Relaxed structures: Cd5Hg3Te8

In Cd5Hg3Te8, one Hg atom in 9 (site 3 of 3) was replaced by Al or Ga. All runs used one cell of 48 atoms, in which the atoms and the lattice relaxed.

Cd5Hg3Te8 (Cm), relaxed in r2SCAN (our DFT code):
{"group": "Cm", "cell": {"a": 8.041, "b": 4.643, "c": 30.407, "beta": 95.05}, "sites": [["Cd", "2a", 0.0001, 0.5, 0.5003], ["Cd", "2a", 0.125, 0.5, 0.875], ["Cd", "2a", 0.2501, 0, 0.7503], ["Cd", "2a", 0.375, 0, 0.1249], ["Cd", "2a", 0.5, 0.5, 0.9999], ["Hg", "2a", 0.125, 0, 0.375], ["Hg", "2a", 0.2499, 0.5, 0.2499], ["Hg", "2a", 0.375, 0.5, 0.6251], ["Te", "2a", 0.0938, 0, 0.2813], ["Te", "2a", 0.0938, 0.5, 0.7813], ["Te", "2a", 0.2186, 0.5, 0.1558], ["Te", "2a", 0.2188, 0, 0.6566], ["Te", "2a", 0.3437, 0, 0.031], ["Te", "2a", 0.3437, 0.5, 0.5311], ["Te", "2a", 0.4687, 0.5, 0.9061], ["Te", "2a", 0.4688, 0, 0.4065]]}

Cd5Hg3Te8 (Cm), relaxed in PBEsol (our DFT code):
{"group": "Cm", "cell": {"a": 7.96, "b": 4.597, "c": 30.123, "beta": 95.05}, "sites": [["Cd", "2a", 0.0001, 0, 0.0003], ["Cd", "2a", 0.1251, 0.5, 0.8755], ["Cd", "2a", 0.2499, 0.5, 0.2497], ["Cd", "2a", 0.375, 0, 0.125], ["Cd", "2a", 0.4998, 0, 0.4995], ["Hg", "2a", 0.1249, 0, 0.3746], ["Hg", "2a", 0.2502, 0, 0.7504], ["Hg", "2a", 0.375, 0.5, 0.6249], ["Te", "2a", 0.0311, 0.5, 0.5933], ["Te", "2a", 0.0313, 0, 0.094], ["Te", "2a", 0.1562, 0, 0.4687], ["Te", "2a", 0.1564, 0.5, 0.9692], ["Te", "2a", 0.2811, 0.5, 0.3433], ["Te", "2a", 0.2814, 0, 0.8443], ["Te", "2a", 0.4062, 0.5, 0.7186], ["Te", "2a", 0.4062, 0, 0.2187]]}

Cd5Hg3Te8 (Cm), relaxed in BEEF-vdW (VASP):
{"group": "Cm", "cell": {"a": 8.214, "b": 4.743, "c": 31.088, "beta": 95.05}, "sites": [["Cd", "2a", 0.0002, 0.5, 0.5008], ["Cd", "2a", 0.1251, 0.5, 0.8752], ["Cd", "2a", 0.2503, 0, 0.7509], ["Cd", "2a", 0.3747, 0, 0.1239], ["Cd", "2a", 0.4999, 0.5, 0.9995], ["Hg", "2a", 0.125, 0, 0.3751], ["Hg", "2a", 0.2496, 0.5, 0.2489], ["Hg", "2a", 0.3751, 0.5, 0.6257], ["Te", "2a", 0.0938, 0, 0.2813], ["Te", "2a", 0.0939, 0.5, 0.7817], ["Te", "2a", 0.2183, 0.5, 0.1548], ["Te", "2a", 0.2191, 0, 0.6574], ["Te", "2a", 0.3435, 0, 0.0304], ["Te", "2a", 0.3438, 0.5, 0.5313], ["Te", "2a", 0.4687, 0.5, 0.906], ["Te", "2a", 0.469, 0, 0.4071]]}

Cd5Hg3Te8 (started in Cm), relaxed in HSE06 (our DFT code):
{"group": "R3m", "cell": {"a": 4.643, "c": 90.873}, "sites": [["Cd", "3a", 0, 0, 0.375], ["Cd", "3a", 0, 0, 0.4999], ["Cd", "3a", 0, 0, 0.6249], ["Cd", "3a", 0, 0, 0.75], ["Cd", "3a", 0, 0, 0], ["Hg", "3a", 0, 0, 0.125], ["Hg", "3a", 0, 0, 0.2499], ["Hg", "3a", 0, 0, 0.875], ["Te", "3a", 0, 0, 0.0312], ["Te", "3a", 0, 0, 0.1563], ["Te", "3a", 0, 0, 0.2812], ["Te", "3a", 0, 0, 0.4063], ["Te", "3a", 0, 0, 0.5312], ["Te", "3a", 0, 0, 0.6562], ["Te", "3a", 0, 0, 0.7813], ["Te", "3a", 0, 0, 0.9062]]}

Al substituting for Hg (site 3 of 3) in Cd5Hg3Te8 (Cm), 1 in 9, relaxed in r2SCAN (our DFT code):
48
Lattice="-6.9923 -4.037 0.0034 6.9793 -4.0145 -0.0017 2.3195 1.3392 30.1348" pbc="T T T"
Te -2.348 -4.042 2.824
Te 2.305 -4.027 2.823
Te -0.008 -0.005 2.821
Cd -0.018 -5.373 3.777
Cd -2.339 -1.351 3.76
Cd 2.318 -1.344 3.775
Te -0.016 -5.369 6.606
Te -2.339 -1.351 6.594
Te 2.322 -1.344 6.605
Cd -4.665 -2.693 7.544
Cd -0.009 -2.68 7.546
Cd 4.654 -2.683 7.544
Te -4.671 -2.697 10.377
Te -0.004 -2.678 10.379
Te 4.658 -2.679 10.377
Hg -2.332 -4.024 11.27
Hg 2.328 -4.022 11.268
Hg 0.002 0.001 11.313
Te -2.336 -4.026 14.148
Te 2.325 -4.025 14.146
Te 0.004 0.002 14.191
Cd -0.007 -5.349 15.069
Cd -2.331 -1.346 15.073
Cd 2.344 -1.346 15.067
Te -0.015 -5.281 17.939
Te -2.379 -1.373 17.946
Te 2.399 -1.387 17.937
Hg -4.746 -2.74 18.692
Hg 4.763 -2.724 18.81
Hg 0.009 -2.565 18.812
Te -4.851 -2.801 21.677
Te 4.806 -2.73 21.737
Te 0.026 -2.525 21.738
Hg 2.392 -4.07 22.581
Hg -2.342 -3.945 22.583
Al -0.003 -0.002 22.602
Te -0.028 -0.016 25.278
Te -2.37 -4.048 25.448
Te 2.289 -4.043 25.446
Cd -0.039 -5.375 26.35
Cd 2.305 -1.36 26.348
Cd -2.368 -1.367 26.352
Te -0.038 -5.406 29.179
Te -2.34 -1.351 29.177
Te 2.279 -1.344 29.177
Cd -4.67 -2.696 30.131
Cd -0.028 -2.717 30.131
Cd 4.612 -2.681 30.13

Al substituting for Hg (site 3 of 3) in Cd5Hg3Te8 (Cm), 1 in 9, relaxed in PBEsol (our DFT code):
48
Lattice="-6.9194 -3.9949 0.0043 6.9071 -3.9737 -0.0022 2.2923 1.3235 29.852" pbc="T T T"
Cd -2.314 -4.007 0
Cd 2.28 -3.974 -0.002
Te -2.317 -3.996 2.799
Te 2.288 -3.982 2.797
Te -0.002 -0.001 2.795
Cd -0.011 -5.314 3.74
Cd -2.309 -1.333 3.722
Cd 2.3 -1.326 3.738
Te -0.015 -5.313 6.542
Te -2.315 -1.336 6.529
Te 2.298 -1.33 6.54
Cd -4.616 -2.665 7.468
Cd -0.009 -2.652 7.468
Cd 4.606 -2.655 7.466
Te -4.626 -2.671 10.273
Te -0.009 -2.655 10.273
Te 4.604 -2.654 10.271
Hg -2.313 -3.985 11.17
Hg 2.299 -3.984 11.168
Hg -0.004 -0.002 11.202
Te -2.316 -3.991 14.012
Te 2.293 -3.984 14.01
Te -0.006 -0.004 14.046
Cd -0.01 -5.303 14.929
Cd -2.317 -1.338 14.929
Cd 2.31 -1.331 14.927
Te -0.02 -5.249 17.766
Te -2.366 -1.366 17.768
Te 2.352 -1.366 17.763
Hg -4.692 -2.709 18.575
Hg 4.681 -2.695 18.62
Hg -0.006 -2.567 18.622
Te -4.769 -2.753 21.488
Te 4.727 -2.701 21.512
Te 0.012 -2.524 21.515
Hg 2.338 -4.005 22.388
Hg -2.312 -3.941 22.39
Al -0.006 -0.003 22.382
Te -0.022 -0.013 25.051
Te -2.338 -4.004 25.216
Te 2.271 -3.997 25.214
Cd -0.031 -5.321 26.112
Cd -2.331 -1.346 26.108
Cd 2.283 -1.34 26.11
Te -0.03 -5.346 28.91
Te -2.309 -1.333 28.905
Te 2.263 -1.327 28.908
Cd -4.613 -2.664 29.852

Al substituting for Hg (site 3 of 3) in Cd5Hg3Te8 (Cm), 1 in 9, relaxed in BEEF-vdW (VASP):
48
Lattice="-7.1313 -4.1173 0.006 7.1229 -4.1026 -0.003 2.3577 1.3612 30.7972" pbc="T T T"
Cd -2.401 -4.144 0.003
Cd 2.334 -4.11 0
Cd -0.005 -0.003 -0.002
Te -2.401 -4.129 2.884
Te 2.347 -4.117 2.881
Te -0.017 -0.01 2.88
Cd -0.024 -5.49 3.85
Cd -2.395 -1.383 3.836
Cd 2.357 -1.378 3.847
Te -0.017 -5.483 6.736
Te -2.39 -1.38 6.726
Te 2.366 -1.376 6.733
Cd -4.764 -2.75 7.685
Cd -0.012 -2.739 7.687
Cd 4.745 -2.744 7.684
Te -4.763 -2.75 10.576
Te -0.002 -2.732 10.578
Te 4.756 -2.738 10.575
Hg -2.377 -4.107 11.508
Hg 2.378 -4.108 11.505
Hg 0.004 0.002 11.556
Te -2.377 -4.104 14.455
Te 2.38 -4.109 14.452
Te 0.013 0.008 14.501
Cd -0.002 -5.455 15.397
Cd -2.369 -1.368 15.395
Cd 2.398 -1.377 15.394
Te -0.012 -5.359 18.326
Te -2.427 -1.401 18.325
Te 2.476 -1.434 18.323
Hg -4.864 -2.808 19.049
Hg 4.906 -2.801 19.253
Hg 0.019 -2.571 19.256
Te -4.986 -2.879 22.155
Te 4.919 -2.812 22.246
Te 0.016 -2.554 22.249
Hg 2.433 -4.185 23.116
Hg -2.417 -4.021 23.119
Al -0.013 -0.008 23.134
Te -0.037 -0.021 25.839
Te -2.423 -4.136 26.04
Te 2.33 -4.133 26.037
Cd 2.341 -1.392 26.947
Cd -0.044 -5.497 26.95
Cd -2.423 -1.399 26.953
Te -0.05 -5.528 29.83
Te -2.4 -1.386 29.83
Te 2.311 -1.382 29.827

Al substituting for Hg (site 3 of 3) in Cd5Hg3Te8 (Cm), 1 in 9, relaxed in HSE06 (our DFT code):
48
Lattice="-6.98 -4.0299 0 6.9801 -4.0302 0 2.3266 1.3433 30.1828" pbc="T T T"
Te -2.332 -4.038 2.825
Te 2.317 -4.031 2.826
Te -0.002 -0.001 2.827
Cd -0.006 -5.376 3.779
Cd -2.333 -1.347 3.764
Cd 2.321 -1.347 3.779
Te -0.002 -5.373 6.614
Te -2.33 -1.345 6.604
Te 2.326 -1.345 6.614
Cd -4.655 -2.688 7.554
Cd -0.004 -2.684 7.554
Cd 4.654 -2.692 7.554
Te -4.654 -2.687 10.394
Te 0.003 -2.68 10.394
Te 4.661 -2.688 10.394
Hg -2.323 -4.028 11.301
Hg 2.33 -4.028 11.301
Hg 0.004 0.002 11.332
Te -2.319 -4.026 14.163
Te 2.334 -4.026 14.163
Te 0.007 0.004 14.195
Cd 0.008 -5.359 15.094
Cd -2.328 -1.344 15.093
Cd 2.343 -1.344 15.094
Te 0.007 -5.317 17.962
Te -2.365 -1.366 17.961
Te 2.379 -1.366 17.962
Hg -4.712 -2.72 18.83
Hg 4.727 -2.721 18.83
Hg 0.007 -2.606 18.83
Te -4.794 -2.768 21.752
Te 4.795 -2.768 21.752
Te 0.001 -2.523 21.752
Hg -2.326 -4.03 22.625
Hg 2.327 -4.03 22.625
Al 0 0 22.603
Te -0.004 -0.002 25.291
Te -2.33 -4.032 25.487
Te 2.323 -4.032 25.487
Cd -0.004 -5.373 26.385
Cd -2.334 -1.347 26.385
Cd 2.325 -1.347 26.385
Te -0.006 -5.399 29.22
Te -2.315 -1.336 29.22
Te 2.301 -1.336 29.22
Cd -4.646 -2.682 30.175
Cd -0.007 -2.707 30.174
Cd 4.632 -2.683 30.174

Ga substituting for Hg (site 3 of 3) in Cd5Hg3Te8 (Cm), 1 in 9, relaxed in r2SCAN (our DFT code) (doubtful: the k-mesh, or the interpolation on it, may be too coarse):
48
Lattice="-6.981 -4.0305 0.0019 6.9767 -4.0231 -0.001 2.3208 1.3399 30.1587" pbc="T T T"
Cd -6.975 -4.027 0
Te -2.332 -4.033 2.825
Te 2.318 -4.026 2.824
Te -0.001 -0.001 2.826
Cd -0.005 -5.37 3.778
Cd -2.33 -1.345 3.769
Cd 2.324 -1.343 3.777
Te -0.005 -5.37 6.608
Te -2.33 -1.345 6.601
Te 2.324 -1.342 6.607
Cd -0.003 -2.683 7.549
Cd 4.652 -2.685 7.548
Cd -4.654 -2.687 7.551
Te -4.656 -2.688 10.384
Te -0.004 -2.68 10.382
Te 4.654 -2.686 10.381
Hg -2.327 -4.03 11.282
Hg 2.323 -4.023 11.281
Hg 0.003 0.002 11.312
Te -2.327 -4.029 14.161
Te 2.324 -4.024 14.16
Te 0.001 0 14.185
Cd 0 -5.361 15.08
Cd -2.332 -1.346 15.077
Cd 2.334 -1.343 15.079
Te -2.35 -1.357 17.947
Te 2.348 -1.35 17.95
Te 0.001 -5.345 17.951
Hg -4.682 -2.703 18.806
Hg 4.687 -2.7 18.781
Hg 0.001 -2.645 18.782
Te 4.745 -2.751 21.719
Te -4.753 -2.744 21.733
Te -0.014 -2.568 21.719
Hg -2.325 -4.04 22.611
Hg 2.316 -4.016 22.61
Ga 0 0 22.611
Te -0.013 -0.008 25.333
Te -2.34 -4.036 25.461
Te 2.312 -4.032 25.46
Cd -0.014 -5.377 26.374
Cd -2.337 -1.349 26.374
Cd 2.313 -1.346 26.373
Te -0.014 -5.391 29.202
Te -2.327 -1.343 29.203
Te 2.301 -1.34 29.201
Cd -0.012 -2.703 30.157
Cd 4.63 -2.682 30.156

Ga substituting for Hg (site 3 of 3) in Cd5Hg3Te8 (Cm), 1 in 9, relaxed in PBEsol (our DFT code) (doubtful: the k-mesh, or the interpolation on it, may be too coarse):
48
Lattice="-6.9081 -3.9884 0.0022 6.9048 -3.9826 -0.0011 2.2956 1.3253 29.8667" pbc="T T T"
Cd -6.899 -3.983 0.002
Cd -2.305 -3.999 -0.001
Cd 2.289 -3.979 -0.002
Te -2.307 -3.991 2.798
Te 2.295 -3.985 2.797
Te 0 0 2.799
Cd -0.004 -5.314 3.739
Cd -2.304 -1.33 3.729
Cd 2.3 -1.329 3.738
Te -0.005 -5.315 6.541
Te -2.307 -1.332 6.534
Te 2.299 -1.329 6.54
Cd -4.607 -2.66 7.471
Cd -0.005 -2.656 7.469
Cd 4.602 -2.658 7.468
Te -4.61 -2.662 10.276
Te -0.006 -2.654 10.274
Te 4.603 -2.66 10.273
Hg -2.305 -3.99 11.177
Hg 2.297 -3.984 11.176
Hg 0 0 11.205
Te -2.306 -3.988 14.019
Te 2.298 -3.986 14.018
Te -0.002 -0.001 14.042
Cd -0.003 -5.308 14.935
Cd -2.31 -1.334 14.934
Cd 2.306 -1.332 14.934
Te -0.003 -5.293 17.771
Te -2.325 -1.343 17.77
Te 2.32 -1.339 17.77
Hg -4.633 -2.675 18.628
Hg 4.632 -2.672 18.614
Hg -0.001 -2.624 18.615
Te -4.689 -2.707 21.511
Te 4.68 -2.711 21.502
Te -0.01 -2.562 21.503
Hg -2.303 -3.994 22.405
Hg 2.295 -3.98 22.404
Ga -0.001 -0.001 22.384
Te -0.01 -0.006 25.094
Te -2.313 -3.992 25.221
Te 2.291 -3.99 25.219
Cd -0.01 -5.325 26.124
Cd -2.307 -1.332 26.125
Cd 2.288 -1.329 26.123
Te -0.012 -5.334 28.923
Te -2.3 -1.328 28.924
Te 2.28 -1.326 28.922

Ga substituting for Hg (site 3 of 3) in Cd5Hg3Te8 (Cm), 1 in 9, relaxed in BEEF-vdW (VASP) (doubtful: the k-mesh, or the interpolation on it, may be too coarse):
48
Lattice="-7.125 -4.1136 0.0028 7.1205 -4.106 -0.0014 2.3658 1.3659 30.8323" pbc="T T T"
Cd -7.122 -4.112 0.009
Cd -2.385 -4.128 0.005
Cd 2.353 -4.107 0.004
Te -2.383 -4.118 2.886
Te 2.363 -4.11 2.885
Te -0.003 -0.002 2.887
Cd -2.38 -1.374 3.84
Cd 2.37 -1.371 3.85
Cd -0.007 -5.482 3.851
Te -0.005 -5.48 6.737
Te -2.378 -1.373 6.73
Te 2.372 -1.37 6.736
Cd -4.75 -2.743 7.692
Cd -0.004 -2.738 7.689
Cd 4.747 -2.74 7.688
Te -4.75 -2.743 10.582
Te -0.002 -2.732 10.579
Te 4.753 -2.741 10.577
Hg -2.372 -4.112 11.524
Hg 2.373 -4.104 11.522
Hg 0.007 0.004 11.565
Te -2.372 -4.111 14.469
Te 2.375 -4.105 14.468
Te 0.003 0.002 14.499
Cd 0.004 -5.468 15.41
Cd -2.38 -1.374 15.407
Cd 2.387 -1.369 15.408
Te 0.005 -5.452 18.336
Te -2.404 -1.388 18.333
Te 2.402 -1.376 18.335
Hg 4.792 -2.758 19.197
Hg 0.003 -2.69 19.199
Hg -4.784 -2.762 19.25
Te -4.865 -2.809 22.242
Te 4.851 -2.819 22.214
Te -0.02 -2.609 22.215
Hg -2.372 -4.131 23.148
Hg 2.357 -4.094 23.146
Ga -0.005 -0.003 23.152
Te -0.02 -0.011 25.929
Te -2.395 -4.122 26.061
Te 2.353 -4.119 26.059
Cd -0.02 -5.49 26.991
Cd -2.392 -1.381 26.99
Cd 2.356 -1.378 26.99
Te -0.022 -5.506 29.871
Te -2.382 -1.375 29.871
Te 2.341 -1.372 29.87

Ga substituting for Hg (site 3 of 3) in Cd5Hg3Te8 (Cm), 1 in 9, relaxed in HSE06 (our DFT code):
48
Lattice="-6.9826 -4.0314 0 6.9827 -4.0316 0 2.3276 1.3438 30.1572" pbc="T T T"
Te -2.329 -4.036 2.822
Te 2.323 -4.031 2.822
Te 0.001 0.001 2.823
Cd -0.002 -5.376 3.771
Cd -2.33 -1.345 3.76
Cd 2.326 -1.345 3.771
Te 0 -5.374 6.608
Te -2.329 -1.344 6.6
Te 2.329 -1.344 6.608
Cd -4.655 -2.688 7.546
Cd -0.001 -2.685 7.546
Cd 4.657 -2.69 7.546
Te -4.655 -2.688 10.388
Te 0.002 -2.683 10.387
Te 4.66 -2.689 10.388
Hg -2.325 -4.031 11.297
Hg 2.329 -4.03 11.297
Hg 0.002 0.001 11.317
Te -2.324 -4.03 14.158
Te 2.331 -4.03 14.158
Te 0.003 0.002 14.18
Cd 0.003 -5.367 15.084
Cd -2.33 -1.345 15.084
Cd 2.337 -1.346 15.084
Te 0.003 -5.335 17.951
Te -2.358 -1.362 17.951
Te 2.363 -1.362 17.951
Hg -4.701 -2.714 18.828
Hg 4.706 -2.714 18.828
Hg 0.003 -2.631 18.828
Te -4.767 -2.752 21.735
Te 4.767 -2.752 21.735
Te 0 -2.559 21.735
Hg -2.327 -4.031 22.589
Hg 2.328 -4.031 22.589
Ga 0 0 22.581
Te -0.002 -0.001 25.3
Te -2.33 -4.033 25.45
Te 2.325 -4.033 25.45
Cd -0.002 -5.374 26.355
Cd -2.332 -1.347 26.355
Cd 2.327 -1.346 26.355
Te -0.003 -5.394 29.193
Te -2.316 -1.337 29.193
Te 2.31 -1.337 29.193
Cd -4.647 -2.683 30.144
Cd -0.003 -2.703 30.143
Cd 4.641 -2.683 30.143
